Relaxed structures: TiSnSe4

Biaxial strain was applied to a sheet of TiSnSe4 in its plane. Positive strain is tensile. Only the atoms relaxed in the strained cells.

A sheet of TiSnSe4, +1.2% biaxial strain in its plane, relaxed in PBE (GPAW):
6
Lattice="6.7025 0 0 0 3.6874 0 0 0 16.125" pbc="T T F"
Se 2.082 0 6.501
Se 5.683 1.844 6.536
Ti 0 0 8.062
Sn 3.351 1.844 8.062
Se 4.62 0 9.624
Se 1.02 1.844 9.589

A sheet of TiSnSe4, +2.4% biaxial strain in its plane, relaxed in PBE (GPAW):
6
Lattice="6.782 0 0 0 3.7311 0 0 0 16.125" pbc="T T F"
Se 2.111 0 6.521
Se 5.755 1.866 6.554
Ti 0 0 8.062
Sn 3.391 1.866 8.062
Se 4.671 0 9.604
Se 1.027 1.866 9.571

A sheet of TiSnSe4, +4.8% biaxial strain in its plane, relaxed in PBE (GPAW):
6
Lattice="6.9409 0 0 0 3.8186 0 0 0 16.125" pbc="T T F"
Se 2.169 0 6.562
Se 5.901 1.909 6.594
Ti 0 0 8.062
Sn 3.47 1.909 8.062
Se 1.04 1.909 9.531
Se 4.772 0 9.563
